Relaxed structures: MgCd2S3

In MgCd2S3, one S atom in 15 (site 2 of 2) was replaced by P, Se or Br. All runs used one cell of 30 atoms, in which the atoms and the lattice relaxed.

MgCd2S3 (Immm), relaxed in r2SCAN+D3(BJ):
{"group": "Immm", "cell": {"a": 3.779, "b": 5.349, "c": 11.361}, "sites": [["Cd", "4i", 0, 0, 0.3322], ["Mg", "2a", 0, 0, 0], ["S", "2d", 0, 0.5, 0], ["S", "4j", 0, 0.5, 0.3404]]}

P substituting for S (site 2 of 2) in MgCd2S3 (Immm), 1 in 15, relaxed in r2SCAN:
{"group": "C2/m", "cell": {"a": 12.572, "b": 11.451, "c": 9.318, "beta": 119.13}, "sites": [["Cd", "4g", 0, 0.1679, 0], ["Cd", "8j", 0.0975, 0.3336, 0.4002], ["Cd", "8j", 0.1992, 0.1685, 0.7988], ["Mg", "2b", 0, 0.5, 0], ["Mg", "4i", 0.1001, 0, 0.3997], ["Mg", "4i", 0.1995, 0.5, 0.7997], ["P", "2d", 0, 0.5, 0.5], ["S", "4h", 0, 0.157, 0.5], ["S", "4i", 0.1007, 0, 0.9006], ["S", "4i", 0.199, 0.5, 0.2993], ["S", "8j", 0.1022, 0.3396, 0.9041], ["S", "8j", 0.197, 0.1616, 0.3003]]}

P substituting for S (site 2 of 2) in MgCd2S3 (Immm), 1 in 15, relaxed in PBEsol:
{"group": "C2/m", "cell": {"a": 12.475, "b": 11.339, "c": 9.251, "beta": 119.23}, "sites": [["Cd", "4g", 0, 0.168, 0], ["Cd", "8j", 0.0974, 0.3341, 0.3998], ["Cd", "8j", 0.1989, 0.1686, 0.7985], ["Mg", "2b", 0, 0.5, 0], ["Mg", "4i", 0.1004, 0, 0.3999], ["Mg", "4i", 0.2, 0.5, 0.8001], ["P", "2d", 0, 0.5, 0.5], ["S", "4h", 0, 0.1582, 0.5], ["S", "4i", 0.1005, 0, 0.9005], ["S", "4i", 0.1994, 0.5, 0.2988], ["S", "8j", 0.1024, 0.3385, 0.9043], ["S", "8j", 0.1969, 0.1628, 0.3007]]}

P substituting for S (site 2 of 2) in MgCd2S3 (Immm), 1 in 15, relaxed in r2SCAN+D3(BJ):
{"group": "C2/m", "cell": {"a": 12.499, "b": 11.384, "c": 9.26, "beta": 119.15}, "sites": [["Cd", "4g", 0, 0.1682, 0], ["Cd", "8j", 0.0975, 0.3335, 0.4002], ["Cd", "8j", 0.1991, 0.1685, 0.7987], ["Mg", "2b", 0, 0.5, 0], ["Mg", "4i", 0.1002, 0, 0.3997], ["Mg", "4i", 0.1999, 0.5, 0.7997], ["P", "2d", 0, 0.5, 0.5], ["S", "4h", 0, 0.1568, 0.5], ["S", "4i", 0.1006, 0, 0.9006], ["S", "4i", 0.199, 0.5, 0.2993], ["S", "8j", 0.1022, 0.3399, 0.9039], ["S", "8j", 0.197, 0.1615, 0.3004]]}

P substituting for S (site 2 of 2) in MgCd2S3 (Immm), 1 in 15, relaxed in HSE06:
{"group": "C2/m", "cell": {"a": 12.549, "b": 11.479, "c": 9.287, "beta": 119.08}, "sites": [["Cd", "4g", 0, 0.1678, 0], ["Cd", "8j", 0.0974, 0.332, 0.4003], ["Cd", "8j", 0.1993, 0.1681, 0.7988], ["Mg", "2b", 0, 0.5, 0], ["Mg", "4i", 0.1, 0, 0.3993], ["Mg", "4i", 0.1994, 0.5, 0.7992], ["P", "2d", 0, 0.5, 0.5], ["S", "4h", 0, 0.1559, 0.5], ["S", "4i", 0.1009, 0, 0.9005], ["S", "4i", 0.1971, 0.5, 0.2998], ["S", "8j", 0.1025, 0.34, 0.9041], ["S", "8j", 0.197, 0.1613, 0.3003]]}

Se substituting for S (site 2 of 2) in MgCd2S3 (Immm), 1 in 15, relaxed in r2SCAN:
{"group": "C2/m", "cell": {"a": 12.651, "b": 11.459, "c": 9.346, "beta": 119.43}, "sites": [["Cd", "4g", 0, 0.1679, 0], ["Cd", "8j", 0.1014, 0.3294, 0.3966], ["Cd", "8j", 0.1991, 0.1681, 0.7992], ["Mg", "2b", 0, 0.5, 0], ["Mg", "4i", 0.1009, 0, 0.4021], ["Mg", "4i", 0.2054, 0.5, 0.8097], ["S", "4h", 0, 0.1592, 0.5], ["S", "4i", 0.0989, 0, 0.8989], ["S", "4i", 0.2005, 0.5, 0.2992], ["S", "8j", 0.1013, 0.34, 0.9025], ["S", "8j", 0.199, 0.1596, 0.2994], ["Se", "2d", 0, 0.5, 0.5]]}

Se substituting for S (site 2 of 2) in MgCd2S3 (Immm), 1 in 15, relaxed in PBEsol:
{"group": "C2/m", "cell": {"a": 12.555, "b": 11.356, "c": 9.273, "beta": 119.5}, "sites": [["Cd", "4g", 0, 0.1678, 0], ["Cd", "8j", 0.1014, 0.3292, 0.3964], ["Cd", "8j", 0.1991, 0.1682, 0.7991], ["Mg", "2b", 0, 0.5, 0], ["Mg", "4i", 0.1012, 0, 0.4024], ["Mg", "4i", 0.2056, 0.5, 0.8102], ["S", "4h", 0, 0.1603, 0.5], ["S", "4i", 0.0983, 0, 0.898], ["S", "4i", 0.2004, 0.5, 0.299], ["S", "8j", 0.1014, 0.339, 0.9026], ["S", "8j", 0.1992, 0.1604, 0.2994], ["Se", "2d", 0, 0.5, 0.5]]}

Se substituting for S (site 2 of 2) in MgCd2S3 (Immm), 1 in 15, relaxed in r2SCAN+D3(BJ):
{"group": "C2/m", "cell": {"a": 12.573, "b": 11.39, "c": 9.289, "beta": 119.42}, "sites": [["Cd", "4g", 0, 0.168, 0], ["Cd", "8j", 0.1014, 0.3292, 0.3966], ["Cd", "8j", 0.1991, 0.1683, 0.7991], ["Mg", "2b", 0, 0.5, 0], ["Mg", "4i", 0.1009, 0, 0.402], ["Mg", "4i", 0.2053, 0.5, 0.8096], ["S", "4h", 0, 0.1591, 0.5], ["S", "4i", 0.0988, 0, 0.8986], ["S", "4i", 0.2005, 0.5, 0.2992], ["S", "8j", 0.1013, 0.3402, 0.9025], ["S", "8j", 0.1991, 0.1593, 0.2994], ["Se", "2d", 0, 0.5, 0.5]]}

Se substituting for S (site 2 of 2) in MgCd2S3 (Immm), 1 in 15, relaxed in HSE06:
{"group": "C2/m", "cell": {"a": 12.642, "b": 11.45, "c": 9.339, "beta": 119.43}, "sites": [["Cd", "4g", 0, 0.1678, 0], ["Cd", "8j", 0.1014, 0.3294, 0.3964], ["Cd", "8j", 0.1991, 0.1681, 0.7992], ["Mg", "2b", 0, 0.5, 0], ["Mg", "4i", 0.101, 0, 0.4023], ["Mg", "4i", 0.2055, 0.5, 0.81], ["S", "4h", 0, 0.159, 0.5], ["S", "4i", 0.099, 0, 0.899], ["S", "4i", 0.2005, 0.5, 0.2991], ["S", "8j", 0.1014, 0.3402, 0.9026], ["S", "8j", 0.1988, 0.1594, 0.2994], ["Se", "2d", 0, 0.5, 0.5]]}

Br substituting for S (site 2 of 2) in MgCd2S3 (Immm), 1 in 15, relaxed in r2SCAN:
{"group": "C2/m", "cell": {"a": 12.668, "b": 11.552, "c": 9.36, "beta": 119.64}, "sites": [["Br", "2d", 0, 0.5, 0.5], ["Cd", "4g", 0, 0.1672, 0], ["Cd", "8j", 0.1051, 0.3219, 0.3905], ["Cd", "8j", 0.1991, 0.1679, 0.799], ["Mg", "2b", 0, 0.5, 0], ["Mg", "4i", 0.1029, 0, 0.4053], ["Mg", "4i", 0.2134, 0.5, 0.8264], ["S", "4h", 0, 0.1608, 0.5], ["S", "4i", 0.0956, 0, 0.8933], ["S", "4i", 0.199, 0.5, 0.3009], ["S", "8j", 0.0998, 0.3418, 0.8999], ["S", "8j", 0.2043, 0.1552, 0.3002]]}

Br substituting for S (site 2 of 2) in MgCd2S3 (Immm), 1 in 15, relaxed in PBEsol:
{"group": "C2/m", "cell": {"a": 12.582, "b": 11.439, "c": 9.29, "beta": 119.72}, "sites": [["Br", "2d", 0, 0.5, 0.5], ["Cd", "4g", 0, 0.167, 0], ["Cd", "8j", 0.1052, 0.3217, 0.3906], ["Cd", "8j", 0.1992, 0.168, 0.7991], ["Mg", "2b", 0, 0.5, 0], ["Mg", "4i", 0.103, 0, 0.4057], ["Mg", "4i", 0.2125, 0.5, 0.8259], ["S", "4h", 0, 0.1622, 0.5], ["S", "4i", 0.0951, 0, 0.8924], ["S", "4i", 0.1987, 0.5, 0.3006], ["S", "8j", 0.0996, 0.3404, 0.8999], ["S", "8j", 0.2048, 0.1558, 0.3002]]}

Br substituting for S (site 2 of 2) in MgCd2S3 (Immm), 1 in 15, relaxed in r2SCAN+D3(BJ):
{"group": "C2/m", "cell": {"a": 12.589, "b": 11.476, "c": 9.302, "beta": 119.59}, "sites": [["Br", "2d", 0, 0.5, 0.5], ["Cd", "4g", 0, 0.1674, 0], ["Cd", "8j", 0.105, 0.3218, 0.3908], ["Cd", "8j", 0.1992, 0.168, 0.7991], ["Mg", "2b", 0, 0.5, 0], ["Mg", "4i", 0.1029, 0, 0.4052], ["Mg", "4i", 0.2132, 0.5, 0.8261], ["S", "4h", 0, 0.1607, 0.5], ["S", "4i", 0.0954, 0, 0.893], ["S", "4i", 0.1989, 0.5, 0.3008], ["S", "8j", 0.0997, 0.3418, 0.8998], ["S", "8j", 0.2045, 0.155, 0.3002]]}

Br substituting for S (site 2 of 2) in MgCd2S3 (Immm), 1 in 15, relaxed in HSE06:
{"group": "C2/m", "cell": {"a": 12.664, "b": 11.513, "c": 9.361, "beta": 119.42}, "sites": [["Br", "2d", 0, 0.5, 0.5], ["Cd", "4g", 0, 0.1671, 0], ["Cd", "8j", 0.1049, 0.3218, 0.3901], ["Cd", "8j", 0.1989, 0.1679, 0.7988], ["Mg", "2b", 0, 0.5, 0], ["Mg", "4i", 0.1033, 0, 0.4059], ["Mg", "4i", 0.2139, 0.5, 0.8275], ["S", "4h", 0, 0.1608, 0.5], ["S", "4i", 0.0955, 0, 0.8933], ["S", "4i", 0.1991, 0.5, 0.3008], ["S", "8j", 0.0997, 0.3417, 0.8999], ["S", "8j", 0.2045, 0.1552, 0.3005]]}
